Relaxed structures: In8P6AsSb

One point defect at a time was put into In8P6AsSb: P vacancy (site 2 of 6); P vacancy (site 4 of 6); Sb-on-In antisite (site 3 of 8). The perfect cell has 32 atoms. Its lattice was held, and the atoms relaxed.

In8P6AsSb (Pm), relaxed in r2SCAN+D3(BJ):
{"group": "Pm", "cell": {"a": 7.33, "b": 4.231, "c": 14.042, "beta": 100.05}, "sites": [["As", "1b", 0.9377, 0.5, 0.3118], ["In", "1a", 0.0017, 0, 0.0006], ["In", "1a", 0.2274, 0, 0.7402], ["In", "1a", 0.5013, 0, 0.5001], ["In", "1a", 0.745, 0, 0.2501], ["In", "1b", 0.255, 0.5, 0.2504], ["In", "1b", 0.5035, 0.5, 0.0134], ["In", "1b", 0.7655, 0.5, 0.745], ["In", "1b", 0.9997, 0.5, 0.4997], ["P", "1a", 0.1842, 0, 0.557], ["P", "1a", 0.4375, 0, 0.3132], ["P", "1a", 0.6921, 0, 0.0664], ["P", "1a", 0.936, 0, 0.8129], ["P", "1b", 0.1855, 0.5, 0.0651], ["P", "1b", 0.6892, 0.5, 0.56], ["Sb", "1b", 0.4387, 0.5, 0.8141]]}

A neutral P vacancy (site 2 of 6) in In8P6AsSb (Pm), 32-atom cell, relaxed in r2SCAN:
31
Lattice="0 -8.5042 0 -7.3633 -4.2521 -0.0026 2.4691 4.2521 -13.8879" pbc="T T T"
In -4.887 0 -13.882
In -1.232 -6.341 -13.747
In -1.232 -2.163 -13.747
P -3.696 -6.371 -12.979
P -3.696 -2.133 -12.979
P 0.049 0 -13.038
P 0.049 -4.252 -12.919
In -3.642 -6.354 -10.395
In 0.035 -4.252 -10.355
In -3.642 -2.15 -10.395
In 0.092 0 -10.418
P -2.39 0 -9.617
P -2.415 -4.252 -9.529
As 1.285 -2.149 -9.374
As 1.285 2.149 -9.374
In -2.003 0 -7.111
In -2.49 -4.252 -6.943
In -6.037 -10.529 -6.676
In -6.037 -6.479 -6.676
P -1.217 -6.351 -6.06
P -4.911 -4.252 -6.052
P -1.217 -2.153 -6.06
In -5.375 -8.504 -4.403
In -1.224 -6.408 -3.462
In -4.961 -4.252 -3.491
In -1.224 -2.096 -3.462
Sb -3.86 -6.652 -2.677
P -0.044 -4.252 -2.707
Sb -3.86 -1.852 -2.677
P 0.005 0 -2.59
In -7.324 -8.504 -0.077

A neutral P vacancy (site 2 of 6) in In8P6AsSb (Pm), 32-atom cell, relaxed in PBEsol:
31
Lattice="0 -8.4537 0 -7.335 -4.2269 -0.0045 2.4561 4.2269 -13.8325" pbc="T T T"
In -4.867 0 -13.831
In -1.228 -6.301 -13.695
In -1.228 -2.152 -13.695
P 0.05 0 -12.998
P -3.682 -6.334 -12.929
P 0.052 -4.227 -12.869
P -3.682 -2.12 -12.929
In -3.629 -6.316 -10.356
In -3.629 -2.138 -10.356
In 0.081 0 -10.384
In 0.03 -4.227 -10.316
P -2.386 0 -9.58
P -2.407 -4.227 -9.489
As 1.277 -2.133 -9.337
As 1.277 2.133 -9.337
In -2.024 0 -7.073
In -2.478 -4.227 -6.913
In -6.028 -10.481 -6.658
In -6.028 -6.426 -6.658
P -1.216 -6.313 -6.024
P -4.885 -4.227 -6.011
P -1.216 -2.141 -6.024
In -5.379 -8.454 -4.44
In -4.911 -4.227 -3.457
In -1.222 -6.373 -3.435
In -1.222 -2.081 -3.435
Sb -3.856 -6.658 -2.671
P -0.034 -4.227 -2.697
Sb -3.856 -1.796 -2.671
P 0.022 0 -2.579
In -7.288 -8.454 -0.082

A neutral P vacancy (site 2 of 6) in In8P6AsSb (Pm), 32-atom cell, relaxed in r2SCAN+D3(BJ):
31
Lattice="0 -8.4613 0 -7.3301 -4.2307 -0.003 2.4572 4.2307 -13.8256" pbc="T T T"
In -4.864 0 -13.821
In -1.227 -6.309 -13.684
In -1.227 -2.152 -13.684
P 0.052 0 -12.983
P -3.681 -6.339 -12.921
P 0.05 -4.231 -12.86
P -3.681 -2.122 -12.921
In 0.089 0 -10.371
In -3.629 -6.322 -10.349
In 0.032 -4.231 -10.307
In -3.629 -2.14 -10.349
P -2.384 0 -9.574
P -2.407 -4.231 -9.484
As 1.277 -2.138 -9.329
As 1.277 2.138 -9.329
In -2.013 0 -7.073
In -2.481 -4.231 -6.909
In -6.009 -10.472 -6.647
In -6.009 -6.451 -6.647
P -1.213 -6.319 -6.031
P -4.891 -4.231 -6.023
P -1.213 -2.143 -6.031
In -5.345 -8.461 -4.407
In -4.932 -4.231 -3.472
In -1.218 -6.375 -3.444
In -1.218 -2.087 -3.444
Sb -3.844 -6.629 -2.664
P -0.033 -4.231 -2.7
Sb -3.844 -1.832 -2.664
P 0.008 0 -2.578
In -7.286 -8.461 -0.084

A neutral P vacancy (site 4 of 6) in In8P6AsSb (Pm), 32-atom cell, relaxed in r2SCAN:
31
Lattice="0 -8.5042 0 -7.3633 -4.2521 -0.0026 2.4691 4.2521 -13.8879" pbc="T T T"
In 2.462 -4.252 -13.88
In 2.428 0 -13.863
In -1.22 -6.394 -13.69
In -1.22 -2.11 -13.69
P -3.697 -6.381 -12.978
P 0.025 -4.252 -12.963
P -3.697 -2.124 -12.978
P -0.009 0 -12.843
In -3.671 -6.307 -10.409
In 0.017 -4.252 -10.412
In -3.671 -2.197 -10.409
In -0.31 0 -10.241
P -2.41 -4.252 -9.519
As 1.212 -2.087 -9.547
As 1.212 2.087 -9.547
In -2.351 0 -7.178
In -6.092 -10.602 -6.938
In -6.092 -6.407 -6.938
In -2.417 -4.252 -6.914
P -4.811 -8.504 -6.198
P -4.899 -4.252 -6.153
P -1.177 -6.39 -6.149
P -1.177 -2.114 -6.149
In -5.012 -8.504 -3.632
In -1.088 -6.387 -3.569
In -5.029 -4.252 -3.609
In -1.088 -2.117 -3.569
Sb -3.658 -6.377 -2.578
P 0.005 -4.252 -2.637
Sb -3.658 -2.128 -2.578
P 0.003 0 -2.607

A neutral P vacancy (site 4 of 6) in In8P6AsSb (Pm), 32-atom cell, relaxed in PBEsol:
31
Lattice="0 -8.4537 0 -7.335 -4.2269 -0.0045 2.4561 4.2269 -13.8325" pbc="T T T"
In 2.447 -4.227 -13.819
In 2.402 0 -13.789
In -1.222 -6.362 -13.614
In -1.222 -2.091 -13.614
P -3.691 -6.343 -12.92
P 0.019 -4.227 -12.909
P -3.691 -2.111 -12.92
P -0.021 0 -12.747
In -3.66 -6.284 -10.355
In 0.019 -4.227 -10.361
In -3.66 -2.17 -10.355
In -0.387 0 -10.138
P -2.403 -4.227 -9.483
As 1.197 -2.06 -9.513
As 1.197 2.06 -9.513
In -2.315 0 -7.248
In -6.064 -10.524 -6.916
In -6.064 -6.384 -6.916
In -2.4 -4.227 -6.891
P -4.751 -8.454 -6.19
P -1.17 -6.361 -6.142
P -4.877 -4.227 -6.14
P -1.17 -2.093 -6.142
In -5.001 -8.454 -3.643
In -1.079 -6.348 -3.578
In -5.025 -4.227 -3.616
In -1.079 -2.106 -3.578
Sb -3.631 -6.337 -2.555
P 0.009 -4.227 -2.626
Sb -3.631 -2.117 -2.555
P 0.001 0 -2.595

A neutral P vacancy (site 4 of 6) in In8P6AsSb (Pm), 32-atom cell, relaxed in r2SCAN+D3(BJ):
31
Lattice="0 -8.4613 0 -7.3301 -4.2307 -0.003 2.4572 4.2307 -13.8256" pbc="T T T"
In 2.446 -4.231 -13.819
In 2.406 0 -13.793
In -1.218 -6.362 -13.626
In -1.218 -2.099 -13.626
P -3.686 -6.349 -12.919
P 0.022 -4.231 -12.904
P -3.686 -2.112 -12.919
P -0.02 0 -12.769
In -3.652 -6.281 -10.359
In 0.021 -4.231 -10.362
In -3.652 -2.181 -10.359
In -0.35 0 -10.172
P -2.397 -4.231 -9.475
As 1.203 -2.068 -9.507
As 1.203 2.068 -9.507
In -2.327 0 -7.181
In -6.059 -10.545 -6.909
In -6.059 -6.378 -6.909
In -2.403 -4.231 -6.881
P -4.771 -8.461 -6.18
P -1.168 -6.361 -6.127
P -4.874 -4.231 -6.128
P -1.168 -2.1 -6.127
In -4.985 -8.461 -3.623
In -1.082 -6.355 -3.557
In -5.006 -4.231 -3.596
In -1.082 -2.106 -3.557
Sb -3.638 -6.344 -2.564
P 0.007 -4.231 -2.623
Sb -3.638 -2.117 -2.564
P 0.004 0 -2.594

A neutral Sb-on-In antisite (site 3 of 8) in In8P6AsSb (Pm), 32-atom cell, relaxed in r2SCAN:
32
Lattice="0 -8.5042 0 -7.3633 -4.2521 -0.0026 2.4691 4.2521 -13.8879" pbc="T T T"
In -4.838 -4.198 -13.802
In -1.075 -2.126 -13.754
In -4.838 -0.054 -13.802
In -1.222 -6.378 -13.677
P -3.693 -6.378 -12.966
P -3.546 -2.126 -12.993
P 0.073 -4.277 -12.945
P 0.073 0.025 -12.945
In -3.672 -6.378 -10.397
In -0.051 -4.26 -10.393
In -3.619 -2.126 -10.448
In -0.051 0.008 -10.393
P -2.485 -4.244 -9.569
P -2.485 -0.008 -9.569
As 1.251 2.126 -9.575
As 1.201 -2.126 -9.539
In -2.595 -8.537 -6.995
In 1.056 -6.378 -6.965
In -2.595 -4.219 -6.995
In 1.117 -2.126 -6.93
P -1.432 -6.378 -6.297
P -5.051 -8.519 -6.141
P -5.051 -4.237 -6.141
P -1.325 -2.126 -6.099
Sb -0.621 -6.378 -3.673
In -4.98 -8.41 -3.595
In -4.98 -4.346 -3.595
In -1.192 -2.126 -3.52
Sb -3.303 -6.378 -2.682
Sb -3.764 -2.126 -2.558
P 0.081 -4.067 -2.478
P 0.081 -0.185 -2.478

A neutral Sb-on-In antisite (site 3 of 8) in In8P6AsSb (Pm), 32-atom cell, relaxed in PBEsol:
32
Lattice="0 -8.4537 0 -7.335 -4.2269 -0.0045 2.4561 4.2269 -13.8325" pbc="T T T"
In -4.827 -4.172 -13.752
In -4.827 -0.054 -13.752
In -1.076 -2.113 -13.698
In -1.225 -6.34 -13.62
P -3.687 -6.34 -12.92
P 0.069 -4.253 -12.896
P -3.535 -2.113 -12.945
P 0.069 0.026 -12.896
In -3.662 -6.34 -10.362
In -0.054 -4.238 -10.354
In -3.599 -2.113 -10.407
In -0.054 0.012 -10.354
P -2.474 -4.225 -9.528
As 1.193 -2.113 -9.503
P -2.474 -0.002 -9.528
As 1.252 2.113 -9.533
In -2.583 -8.485 -6.965
In -2.583 -4.196 -6.965
In 1.061 -6.34 -6.931
In 1.109 -2.113 -6.903
P -1.412 -6.34 -6.248
P -5.028 -8.465 -6.12
P -5.028 -4.216 -6.12
P -1.322 -2.113 -6.08
Sb -0.601 -6.34 -3.652
In -4.965 -8.343 -3.587
In -4.965 -4.338 -3.587
In -1.223 -2.113 -3.516
Sb -3.277 -6.34 -2.667
P 0.076 -4.026 -2.475
Sb -3.782 -2.113 -2.546
P 0.076 -0.2 -2.475

A neutral Sb-on-In antisite (site 3 of 8) in In8P6AsSb (Pm), 32-atom cell, relaxed in r2SCAN+D3(BJ):
32
Lattice="0 -8.4613 0 -7.3301 -4.2307 -0.003 2.4572 4.2307 -13.8256" pbc="T T T"
In -4.819 -4.175 -13.739
In -1.064 -2.115 -13.703
In -4.819 -0.055 -13.739
In -1.219 -6.346 -13.614
P -3.681 -6.346 -12.908
P 0.072 -4.256 -12.886
P -3.524 -2.115 -12.942
P 0.072 0.026 -12.886
In -3.659 -6.346 -10.35
In -3.599 -2.115 -10.405
In -0.053 -4.24 -10.345
In -0.053 0.009 -10.345
P -2.475 -4.224 -9.524
As 1.192 -2.115 -9.495
P -2.475 -0.006 -9.524
As 1.25 2.115 -9.532
In -2.594 -8.495 -6.961
In -2.594 -4.197 -6.961
In 1.041 -6.346 -6.932
In 1.104 -2.115 -6.898
P -1.436 -6.346 -6.263
P -5.037 -8.476 -6.111
P -5.037 -4.216 -6.111
P -1.328 -2.115 -6.072
Sb -0.568 -6.346 -3.67
In -4.952 -8.35 -3.577
In -4.952 -4.342 -3.577
In -1.205 -2.115 -3.505
Sb -3.246 -6.346 -2.68
P 0.08 -4.039 -2.466
Sb -3.765 -2.115 -2.544
P 0.08 -0.192 -2.466
